Relaxed structures: Nb2Mo2S5Se3

In Nb2Mo2S5Se3, one Se atom in 6 (site 1 of 3) was replaced by P, Sb or Te. All runs used one cell of 24 atoms, in which the atoms and the lattice relaxed.

Nb2Mo2S5Se3 (P1), relaxed in r2SCAN+D3(BJ):
24
Lattice="-1.1993 3.3076 5.5966 1.2004 3.3075 -5.5963 -11.6613 -1.6559 -5.2303" pbc="T T T"
Nb -7.732 1.652 -8.36
S -9.627 1.652 -6.791
S -6.654 1.652 -6.142
Mo -8.335 -0.002 -5.574
Mo -8.335 3.306 -5.574
S -3.736 3.307 -4.656
Se -10.401 -0.001 -4.088
Se -10.4 3.306 -4.088
Se -0.64 3.307 -3.996
S -7.26 -0.002 -3.416
S -7.259 3.306 -3.416
Nb -8.932 1.652 -2.764
Nb -2.698 3.307 -2.425
Se -4.585 1.654 -1.859
Se -4.584 4.961 -1.859
S -10.827 1.652 -1.194
S -1.413 1.653 -1.185
S -1.412 4.961 -1.185
S -7.854 1.652 -0.546
Mo -3.282 1.653 0.322
Mo -3.282 4.961 0.323
S -4.936 3.307 0.941
Se -1.84 3.307 1.6
Nb -3.898 3.307 3.172

Nb2Mo2S5Se3 (P1), relaxed in rVV10:
24
Lattice="-1.229 3.353 5.6707 1.2308 3.3528 -5.6702 -11.7657 -1.68 -5.2593" pbc="T T T"
Nb -7.783 1.674 -8.436
S -9.711 1.674 -6.859
S -6.688 1.673 -6.192
Mo -8.399 -0.003 -5.626
Mo -8.398 3.35 -5.626
S -3.77 3.352 -4.707
Se -10.507 -0.002 -4.12
Se -10.506 3.351 -4.12
Se -0.615 3.352 -4.026
S -7.319 -0.003 -3.43
S -7.318 3.35 -3.429
Nb -9.013 1.674 -2.766
Nb -2.718 3.352 -2.449
Se -4.644 1.676 -1.878
Se -4.643 5.029 -1.878
S -10.941 1.674 -1.189
S -1.423 1.675 -1.186
S -1.422 5.028 -1.185
S -7.918 1.673 -0.522
Mo -3.321 1.676 0.344
Mo -3.32 5.029 0.345
S -5 3.352 0.964
Se -1.845 3.352 1.644
Nb -3.948 3.352 3.221

Nb2Mo2S5Se3 (P1), relaxed in HSE06+D3(BJ):
24
Lattice="-1.168 3.2448 5.4879 1.17 3.2447 -5.4873 -11.2153 -1.6263 -5.0972" pbc="T T T"
Nb -7.427 1.619 -8.181
S -9.311 1.619 -6.638
S -6.343 1.619 -5.995
Mo -8.016 -0.003 -5.437
Mo -8.015 3.241 -5.437
S -3.637 3.244 -4.56
Se -10.069 -0.003 -3.99
Se -10.068 3.242 -3.99
Se -0.559 3.244 -3.906
S -6.924 -0.003 -3.32
S -6.923 3.241 -3.32
Nb -8.596 1.619 -2.694
Nb -2.588 3.244 -2.349
Se -4.471 1.622 -1.826
Se -4.47 4.867 -1.826
S -10.48 1.62 -1.15
S -1.276 1.621 -1.146
S -1.275 4.866 -1.145
S -7.512 1.619 -0.508
Mo -3.155 1.622 0.304
Mo -3.154 4.866 0.305
S -4.806 3.244 0.927
Se -1.728 3.244 1.582
Nb -3.757 3.244 3.138

P substituting for Se (site 1 of 3) in Nb2Mo2S5Se3 (P1), 1 in 6, relaxed in r2SCAN+D3(BJ):
24
Lattice="-1.1617 3.2975 5.6051 1.1628 3.2971 -5.6047 -11.5591 -1.6507 -5.2929" pbc="T T T"
Nb -7.705 1.648 -8.374
S -9.601 1.648 -6.805
S -6.619 1.646 -6.169
Mo -8.301 -0.002 -5.596
Mo -8.299 3.297 -5.596
S -3.772 3.297 -4.702
Se -10.356 -0.01 -4.091
Se -10.354 3.305 -4.091
P -0.705 3.296 -4.102
S -7.207 0.001 -3.443
S -7.207 3.293 -3.442
Nb -8.882 1.646 -2.776
Nb -2.618 3.296 -2.515
Se -4.519 1.642 -1.895
Se -4.518 4.951 -1.895
S -10.766 1.648 -1.201
S -1.342 1.651 -1.236
S -1.342 4.942 -1.235
S -7.784 1.648 -0.572
Mo -3.203 1.562 0.31
Mo -3.202 5.031 0.31
S -4.835 3.297 0.918
Se -1.767 3.296 1.553
Nb -3.792 3.297 3.133

P substituting for Se (site 1 of 3) in Nb2Mo2S5Se3 (P1), 1 in 6, relaxed in rVV10:
24
Lattice="-1.1904 3.3425 5.6776 1.1909 3.3426 -5.6776 -11.6633 -1.6721 -5.3246" pbc="T T T"
Nb -7.756 1.669 -8.449
S -9.685 1.669 -6.874
S -6.651 1.668 -6.219
Mo -8.363 -0.003 -5.648
Mo -8.361 3.341 -5.648
S -3.8 3.344 -4.751
Se -10.459 -0.011 -4.123
Se -10.458 3.35 -4.123
P -0.707 3.344 -4.137
S -7.264 0 -3.459
S -7.263 3.338 -3.458
Nb -8.96 1.669 -2.78
Nb -2.642 3.344 -2.526
Se -4.583 1.666 -1.916
Se -4.582 5.022 -1.917
S -10.878 1.669 -1.196
S -1.351 1.674 -1.239
S -1.35 5.014 -1.239
S -7.846 1.67 -0.55
Mo -3.24 1.596 0.322
Mo -3.24 5.092 0.322
S -4.9 3.344 0.938
Se -1.773 3.344 1.593
Nb -3.843 3.344 3.181

P substituting for Se (site 1 of 3) in Nb2Mo2S5Se3 (P1), 1 in 6, relaxed in HSE06+D3(BJ):
24
Lattice="-1.1448 3.2291 5.4893 1.1353 3.2289 -5.4912 -11.1502 -1.5964 -5.1456" pbc="T T T"
Nb -7.413 1.673 -8.205
S -9.304 1.599 -6.652
S -6.338 1.597 -6.016
Mo -8.003 3.232 -5.49
Mo -8.015 0.007 -5.41
S -3.708 3.239 -4.599
Se -10.098 -0.013 -3.99
Se -10.027 3.244 -3.995
P -0.578 3.244 -3.995
S -6.849 0.012 -3.329
S -6.925 3.232 -3.347
Nb -8.576 1.567 -2.714
Nb -2.533 3.242 -2.464
Se -4.409 1.619 -1.837
Se -4.413 4.86 -1.837
S -10.45 1.637 -1.161
S -1.246 1.638 -1.184
S -1.249 4.849 -1.186
S -7.48 1.648 -0.538
Mo -3.108 1.523 0.337
Mo -3.11 4.962 0.336
S -4.742 3.24 0.907
Se -1.668 3.245 1.538
Nb -3.672 3.242 3.061

Sb substituting for Se (site 1 of 3) in Nb2Mo2S5Se3 (P1), 1 in 6, relaxed in r2SCAN+D3(BJ):
24
Lattice="-1.2196 3.292 5.5767 1.2185 3.2923 -5.5772 -11.8372 -1.6437 -5.2113" pbc="T T T"
Nb -7.814 1.645 -8.329
S -9.71 1.647 -6.78
S -6.741 1.65 -6.115
Mo -8.432 -0.003 -5.559
Mo -8.435 3.298 -5.557
S -3.869 3.293 -4.657
Se -10.502 -0.002 -4.082
Se -10.507 3.295 -4.082
Sb -0.311 3.294 -3.93
S -7.357 0.005 -3.397
S -7.354 3.29 -3.398
Nb -9.047 1.65 -2.748
Nb -2.832 3.293 -2.479
Se -4.692 1.648 -1.84
Se -4.692 4.938 -1.84
S -10.945 1.647 -1.202
S -1.53 1.646 -1.192
S -1.53 4.941 -1.192
S -7.96 1.646 -0.539
Mo -3.411 1.598 0.362
Mo -3.411 4.988 0.362
S -5.044 3.293 0.916
Se -1.927 3.293 1.624
Nb -4.009 3.293 3.113

Sb substituting for Se (site 1 of 3) in Nb2Mo2S5Se3 (P1), 1 in 6, relaxed in rVV10:
24
Lattice="-1.2618 3.3357 5.6455 1.2616 3.3359 -5.6456 -11.9852 -1.6675 -5.2173" pbc="T T T"
Nb -7.882 1.667 -8.392
S -9.809 1.667 -6.831
S -6.797 1.669 -6.146
Mo -8.516 -0.006 -5.591
Mo -8.519 3.341 -5.591
S -3.914 3.336 -4.702
Se -10.638 0 -4.106
Se -10.64 3.335 -4.106
Sb -0.282 3.337 -3.93
S -7.442 0.003 -3.391
S -7.441 3.333 -3.393
Nb -9.157 1.668 -2.739
Nb -2.87 3.337 -2.492
Se -4.772 1.671 -1.855
Se -4.772 5.003 -1.855
S -11.091 1.668 -1.188
S -1.557 1.666 -1.181
S -1.557 5.007 -1.181
S -8.057 1.667 -0.501
Mo -3.471 1.622 0.386
Mo -3.471 5.051 0.386
S -5.13 3.337 0.941
Se -1.952 3.337 1.68
Nb -4.087 3.336 3.168

Sb substituting for Se (site 1 of 3) in Nb2Mo2S5Se3 (P1), 1 in 6, relaxed in HSE06+D3(BJ):
24
Lattice="-1.1924 3.2168 5.4523 1.1832 3.218 -5.455 -11.3768 -1.59 -5.0615" pbc="T T T"
Nb -7.508 1.584 -8.121
S -9.4 1.622 -6.618
S -6.437 1.631 -5.948
Mo -8.116 -0.008 -5.43
Mo -8.134 3.236 -5.386
S -3.783 3.228 -4.552
Se -10.159 -0.002 -3.971
Se -10.21 3.226 -3.973
Sb -0.19 3.239 -3.826
S -7.033 0.013 -3.291
S -6.998 3.218 -3.284
Nb -8.72 1.645 -2.67
Nb -2.715 3.231 -2.416
Se -4.562 1.619 -1.796
Se -4.567 4.837 -1.798
S -10.613 1.602 -1.16
S -1.377 1.621 -1.148
S -1.382 4.843 -1.15
S -7.625 1.604 -0.497
Mo -3.276 1.57 0.367
Mo -3.28 4.89 0.363
S -4.913 3.228 0.891
Se -1.786 3.233 1.599
Nb -3.847 3.229 3.042

Te substituting for Se (site 1 of 3) in Nb2Mo2S5Se3 (P1), 1 in 6, relaxed in r2SCAN+D3(BJ):
24
Lattice="-1.2273 3.3188 5.6116 1.2273 3.3179 -5.6111 -11.8257 -1.6594 -5.2235" pbc="T T T"
Nb -7.795 1.656 -8.381
S -9.686 1.658 -6.806
S -6.728 1.659 -6.151
Mo -8.408 -0.005 -5.588
Mo -8.409 3.321 -5.585
S -3.789 3.318 -4.655
Se -10.479 0.003 -4.104
Se -10.481 3.313 -4.104
Te -0.492 3.318 -3.937
S -7.352 -0.001 -3.417
S -7.349 3.317 -3.417
Nb -9.022 1.66 -2.764
Nb -2.81 3.322 -2.402
Se -4.686 1.655 -1.855
Se -4.689 4.983 -1.855
S -10.922 1.658 -1.2
S -1.525 1.661 -1.176
S -1.521 4.977 -1.176
S -7.953 1.657 -0.539
Mo -3.392 1.664 0.338
Mo -3.39 4.975 0.334
S -5.05 3.32 0.955
Se -1.951 3.32 1.628
Nb -4.026 3.317 3.181

Te substituting for Se (site 1 of 3) in Nb2Mo2S5Se3 (P1), 1 in 6, relaxed in rVV10:
24
Lattice="-1.2581 3.3636 5.6812 1.2596 3.3633 -5.6807 -11.9294 -1.6848 -5.2445" pbc="T T T"
Nb -7.843 1.678 -8.452
S -9.765 1.679 -6.869
S -6.759 1.679 -6.196
Mo -8.468 -0.007 -5.634
Mo -8.469 3.364 -5.633
S -3.828 3.363 -4.701
Se -10.584 0.002 -4.135
Se -10.584 3.355 -4.135
Te -0.461 3.363 -3.954
S -7.407 -0.003 -3.428
S -7.406 3.36 -3.428
Nb -9.102 1.679 -2.765
Nb -2.832 3.364 -2.428
Se -4.747 1.677 -1.868
Se -4.747 5.05 -1.868
S -11.035 1.679 -1.195
S -1.537 1.683 -1.171
S -1.535 5.044 -1.17
S -8.015 1.678 -0.514
Mo -3.432 1.685 0.364
Mo -3.431 5.042 0.363
S -5.114 3.364 0.979
Se -1.956 3.363 1.676
Nb -4.077 3.363 3.233
